Crystal record: Zr2NbCN2 (I4/mmm)

The starting structure is that of ZrN (Fm-3m), with 1/3 of the Zr replaced by Nb and 1/3 of the N replaced by C in one ordered arrangement.

The DFT code relaxed the cell in PBEsol, with the DFT code's soft PAW datasets, plane waves to 420 eV, Gaussian smearing of 0.1 eV. A copy was also relaxed with the machine-learned potential MACE-MPA-0.

Computing times, on virtual CPUs of a shared Intel Xeon (Granite Rapids) server
Method | k-points | One run
PBEsol | 11×11×11 | 34 s on 1 CPU
r2SCAN | 11×11×11 | 27 s on 1 CPU
MACE-MPA-0 | n/a | under 1 s on 1 CPU
One run is the wall time to compute the 6-atom cell from scratch, at fixed geometry with those k-points, plus any analysis of its bands, orbitals and charges, which differs between methods.

The formation energy's elemental references include diamond-cubic C. The plasma energy is the unscreened one, from the bands' slopes on the Fermi surface, which was sampled on a fine grid of its own, and not on the k-mesh. It is not the plasmon's energy, which is shifted by transitions between bands. Among metals that have been measured, Drude fits to optical data mostly come within 10% of such values for simple and noble metals. They are up to about 40% lower for transition metals and their compounds, and lower still for strongly correlated ones. The mean over directions is a root mean square, and can be far from the value in any one direction: here the values in the basal plane and along c differ by a factor of up to 2.2. The resistivity is only the part that phonons cause in a perfect, ordered crystal, by the Boltzmann equation with harmonic phonons and no thermal expansion. In tests, half of 39 compounds measured 1.2 to 2 times PBEsol's, in part from their defects. A third measured more, carbides often several times as much, and a few somewhat less. The mean over directions is the inverse of the mean conductivity, and is near a polycrystal's value.

The crystal is tetragonal (I4/mmm). Its primitive cell in JSON:
{"lattice_angstrom": [[0.0, -3.1874, 0.0], [-3.1874, 0.0, 0.0], [1.5937, -1.5937, -6.8393]], "species": ["C", "N", "N", "Zr", "Zr", "Nb"], "fractional": [[0.0, 0.0, 0.0], [0.3328, 0.6672, 0.3343], [0.6672, 0.3328, 0.6657], [0.8375, 0.1625, 0.3249], [0.1625, 0.8375, 0.6751], [0.5, 0.5, 0.0]]}

At 0 K, PBEsol finds no imaginary vibration in a supercell of 162 atoms.

Property | Method and value
Formation energy (eV/atom) | PBEsol gives −1.475, MACE-MPA-0 gives −1.365
Volume per atom (Å³) | PBEsol gives 11.58, MACE-MPA-0 gives 11.91
Resistivity from phonons at 300 K (mean over directions), in μΩ cm | PBEsol gives 17.9
Drude plasma energy (mean over directions), in eV | PBEsol gives 6.74

It has no band gap in PBEsol, and the states at the Fermi level are mainly Zr d and Nb d.